Crystal record: Al7NP3As3 (R3m)

Al7NP3As3 was modelled from In7NP3As3 (R3m; itself made from InP by substitution) by replacing In by Al.

Method
r2SCAN: meta-GGA DFT (our DFT code), gave the structure
HSE06: hybrid DFT (VASP), at the r2SCAN geometry
PBEsol: plane-wave DFT (our DFT code), relaxed for itself

Computing times, on virtual CPUs of a shared AMD EPYC server
Method | k-points | One run
r2SCAN (our DFT code) | 8×8×8 | 3.1 min on 1 CPU
r2SCAN (VASP) | 8×8×8 | not given
PBEsol (our DFT code) | 8×8×8 | 2 min on 1 CPU
MS0 (VASP) | 8×8×8 | not given
LAK (VASP) | 8×8×8 | not given
HISS (our DFT code) | 4×4×4 | 2.1 min on 2 CPUs
HSE06 (VASP) | 4×4×4 | not given
One run is the wall time to compute the 14-atom cell from scratch, at fixed geometry with those k-points, plus any analysis of its bands, orbitals and charges, which differs between methods. Semilocal runs correct the energies, forces and stresses of HISS (our DFT code) and HSE06 (VASP) for a coarse k-mesh, and a single run's time leaves them out.

A machine-learned potential finds that this structure, once disturbed, distorts and gains at least 44 meV per atom. The formation energy's elemental references include orthorhombic P. The HSE06 k-mesh is coarse, which can put its gap about 0.1 eV off.

Structure
The crystal is trigonal (R3m). Its primitive cell in fractional coordinates:
a, b, c = 3.837, 3.837, 22.063 Å; α, β, γ = 90°, 94.99°, 120°
N 0.9305 0.9653 0.8958
P 0.5113 0.2556 0.7669
P 0.2114 0.1057 0.3171
P 0.3465 0.6733 0.0198
As 0.0794 0.5397 0.6191
As 0.6443 0.8221 0.4664
As 0.7793 0.3897 0.169
Al 0.9876 0.9938 0.9814
Al 0.5826 0.2913 0.8739
Al 0.1537 0.5768 0.7305
Al 0.7184 0.8592 0.5776
Al 0.2832 0.1416 0.4249
Al 0.8535 0.4268 0.2803
Al 0.4183 0.7091 0.1274

Stability
At 0 K, PBEsol finds no imaginary vibration at the zone centre, though the machine-learned potential PET-OMat-S+D3(BJ) finds it unstable, with imaginary vibration in a supercell of 56 atoms (down to 128i cm⁻¹).

Properties
Property | r2SCAN | HSE06 | PBEsol
Band gap (eV) | 0.67 | 0.97 | 0.25
Formation energy (eV/atom) | −0.628 | n/a | −0.465
Volume per atom (Å³) | 19.99 | n/a | 19.92
Bulk modulus (GPa) | n/a | n/a | 85

In r2SCAN the gap is direct; the valence edge is mainly As p. The hybrid HISS in our DFT code disagrees on the band gap, giving 1.39 eV.